Relaxed structures: Au3Ag4Sn2

One point defect at a time was put into Au3Ag4Sn2: Sn-on-Ag antisite (next to 4 Ag, 4 Au and 4 Sn); Au vacancy (next to 8 Ag and 4 Sn); Au vacancy (next to 6 Ag, 3 Au and 3 Sn). The perfect cell has 36 atoms. Its lattice was held, and the atoms relaxed.

Au3Ag4Sn2 (C2/m), relaxed in PBEsol:
{"group": "C2/m", "cell": {"a": 9.456, "b": 4.134, "c": 8.87, "beta": 110.14}, "sites": [["Ag", "4i", 0.0046, 0, 0.6654], ["Ag", "4i", 0.1681, 0.5, 0.8892], ["Au", "2a", 0, 0, 0], ["Au", "4i", 0.1639, 0.5, 0.5537], ["Sn", "4i", 0.165, 0.5, 0.2258]]}

A neutral Sn-on-Ag antisite (next to 4 Ag, 4 Au and 4 Sn) in Au3Ag4Sn2 (C2/m), 36-atom cell, relaxed in r2SCAN:
36
Lattice="0 -8.3638 0 9.6031 0 0.1419 -3.3192 4.1819 8.3328" pbc="T T T"
Ag 7.597 -6.274 1.025
Ag 2.804 -4.182 0.974
Ag 7.597 -2.09 1.025
Sn 2.808 0 0.959
Sn 5.585 -4.182 1.942
Sn 0.741 -6.159 1.963
Sn 0.741 -2.205 1.963
Sn 5.749 0 2.054
Ag -1.076 0 2.763
Ag 3.676 -6.247 2.894
Ag 8.337 -4.182 2.948
Ag 3.676 -2.116 2.894
Au 1.77 0 3.74
Au 6.534 -6.261 3.836
Au 1.818 -4.182 3.755
Au 6.534 -2.102 3.836
Au -0.282 -2.08 4.648
Au -0.282 2.08 4.648
Au 4.545 0 4.735
Au 4.572 -4.182 4.776
Ag -2.176 0 5.495
Ag -2.146 -4.182 5.574
Ag 2.666 -2.068 5.624
Ag 2.666 2.068 5.624
Sn 0.707 -4.182 6.359
Sn 0.666 0 6.478
Sn 5.467 -2.098 6.571
Sn 5.467 2.098 6.571
Ag -1.346 -2.033 7.398
Ag -1.346 2.033 7.398
Ag 3.432 -4.182 7.526
Ag 3.476 0 7.508
Au -3.316 -4.182 8.323
Au 1.467 -2.091 8.392
Au 1.467 2.091 8.392
Au 6.275 0 8.456

A neutral Sn-on-Ag antisite (next to 4 Ag, 4 Au and 4 Sn) in Au3Ag4Sn2 (C2/m), 36-atom cell, relaxed in PBEsol:
36
Lattice="0 -8.2684 0 9.4541 0 0.1923 -3.223 4.1342 8.264" pbc="T T T"
Ag 2.772 -4.134 0.979
Sn 2.774 0 0.97
Ag 7.489 -6.195 1.059
Ag 7.489 -2.074 1.059
Sn 0.735 -6.084 1.945
Sn 0.735 -2.184 1.945
Sn 5.518 -4.134 1.964
Sn 5.689 0 2.057
Ag -1.048 0 2.748
Ag 3.635 -6.184 2.888
Ag 3.635 -2.084 2.888
Ag 8.237 -4.134 2.987
Au 1.806 -4.134 3.74
Au 1.748 0 3.725
Au 6.46 -6.191 3.856
Au 6.46 -2.078 3.856
Au -0.243 -2.053 4.623
Au -0.243 2.053 4.623
Au 4.502 0 4.714
Au 4.527 -4.134 4.754
Ag -2.087 -4.134 5.536
Ag -2.118 0 5.457
Ag 2.647 -2.041 5.595
Ag 2.647 2.041 5.595
Sn 0.733 -4.134 6.334
Sn 0.681 0 6.46
Sn 5.404 -2.073 6.562
Sn 5.404 2.073 6.562
Ag -1.292 -2.017 7.355
Ag -1.292 2.017 7.355
Ag 3.422 -4.134 7.49
Ag 3.452 0 7.476
Au -3.221 -4.134 8.26
Au 1.492 -2.075 8.352
Au 6.218 0 8.427
Au 1.492 2.075 8.352

A neutral Au vacancy (next to 8 Ag and 4 Sn) in Au3Ag4Sn2 (C2/m), 36-atom cell, relaxed in r2SCAN:
{"group": "C2/m", "cell": {"a": 17.939, "b": 8.364, "c": 9.604, "beta": 110.87}, "sites": [["Ag", "4i", 0.0549, 0, 0.3307], ["Ag", "4i", 0.0552, 0.5, 0.3321], ["Ag", "4i", 0.1654, 0, 0.9968], ["Ag", "4i", 0.1673, 0.5, 0.9927], ["Ag", "8j", 0.0542, 0.2481, 0.8352], ["Ag", "8j", 0.1686, 0.2464, 0.4998], ["Au", "2b", 0, 0.5, 0], ["Au", "4h", 0, 0.2507, 0.5], ["Au", "4i", 0.2171, 0.5, 0.3267], ["Au", "4i", 0.2217, 0, 0.3385], ["Au", "8j", 0.2227, 0.25, 0.8362], ["Sn", "4i", 0.1125, 0, 0.6708], ["Sn", "4i", 0.1139, 0.5, 0.6636], ["Sn", "8j", 0.1122, 0.2458, 0.1644]]}

A neutral Au vacancy (next to 8 Ag and 4 Sn) in Au3Ag4Sn2 (C2/m), 36-atom cell, relaxed in PBEsol:
{"group": "C2/m", "cell": {"a": 17.741, "b": 8.268, "c": 9.456, "beta": 110.14}, "sites": [["Ag", "4i", 0.0543, 0, 0.3323], ["Ag", "4i", 0.0552, 0.5, 0.3316], ["Ag", "4i", 0.1664, 0, 0.9956], ["Ag", "4i", 0.1669, 0.5, 0.9948], ["Ag", "8j", 0.0551, 0.2479, 0.8345], ["Ag", "8j", 0.1685, 0.2473, 0.4992], ["Au", "2b", 0, 0.5, 0], ["Au", "4h", 0, 0.2508, 0.5], ["Au", "4i", 0.2178, 0.5, 0.3278], ["Au", "4i", 0.2222, 0, 0.3383], ["Au", "8j", 0.2241, 0.251, 0.8362], ["Sn", "4i", 0.1132, 0.5, 0.6642], ["Sn", "4i", 0.1134, 0, 0.6698], ["Sn", "8j", 0.1102, 0.2432, 0.1631]]}

A neutral Au vacancy (next to 6 Ag, 3 Au and 3 Sn) in Au3Ag4Sn2 (C2/m), 36-atom cell, relaxed in r2SCAN:
35
Lattice="0 -8.3638 0 9.6031 0 0.1419 -3.3192 4.1819 8.3328" pbc="T T T"
Au 0.036 -4.182 0.08
Au 0.006 0 0.06
Ag 2.855 -4.182 0.909
Ag 7.613 -6.266 1.036
Ag 7.613 -2.098 1.036
Ag 2.792 0 1.021
Sn 0.856 -6.3 1.97
Sn 5.648 -4.182 1.959
Sn 0.856 -2.064 1.97
Sn 5.589 0 2.014
Ag 3.621 -6.283 2.859
Ag 8.453 -4.182 2.942
Ag 3.621 -2.081 2.859
Ag 8.435 0 2.946
Au 6.557 -6.253 3.831
Au 1.793 -4.182 3.77
Au 6.557 -2.111 3.831
Au -0.237 -2.078 4.625
Au -0.237 2.078 4.625
Au 4.538 -4.182 4.727
Au 4.511 0 4.687
Ag -2.162 0 5.548
Ag -2.179 -4.182 5.577
Ag 2.621 -2.042 5.573
Ag 2.621 2.042 5.573
Sn 0.659 0 6.383
Sn 0.648 -4.182 6.475
Sn 5.44 -2.075 6.572
Sn 5.44 2.075 6.572
Ag -1.342 -2.094 7.434
Ag -1.342 2.094 7.434
Ag 3.465 -4.182 7.51
Ag 3.467 0 7.465
Au 1.478 -2.1 8.384
Au 1.478 2.1 8.384

A neutral Au vacancy (next to 6 Ag, 3 Au and 3 Sn) in Au3Ag4Sn2 (C2/m), 36-atom cell, relaxed in PBEsol:
35
Lattice="0 -8.2684 0 9.4541 0 0.1923 -3.223 4.1342 8.264" pbc="T T T"
Au 0.005 0 0.048
Au 0.029 -4.134 0.075
Ag 2.808 -4.134 0.928
Ag 2.781 0 1.012
Ag 7.51 -6.197 1.074
Ag 7.51 -2.072 1.074
Sn 0.869 -6.25 1.967
Sn 5.576 -4.134 1.975
Sn 0.869 -2.019 1.967
Sn 5.534 0 2.011
Ag 3.598 -6.214 2.859
Ag 3.598 -2.055 2.859
Ag 8.348 -4.134 2.966
Ag 8.326 0 2.984
Au 1.77 -4.134 3.75
Au 6.47 -6.187 3.85
Au 6.47 -2.082 3.85
Au -0.224 -2.067 4.603
Au -0.224 2.067 4.603
Au 4.489 -4.134 4.713
Au 4.469 0 4.678
Ag -2.131 -4.134 5.526
Ag 2.604 -2.026 5.546
Ag -2.107 0 5.508
Ag 2.604 2.026 5.546
Sn 0.685 0 6.344
Sn 0.666 -4.134 6.449
Sn 5.38 -2.05 6.567
Sn 5.38 2.05 6.567
Ag -1.291 -2.068 7.39
Ag 3.445 0 7.444
Ag -1.291 2.068 7.39
Ag 3.446 -4.134 7.481
Au 1.502 -2.065 8.335
Au 1.502 2.065 8.335
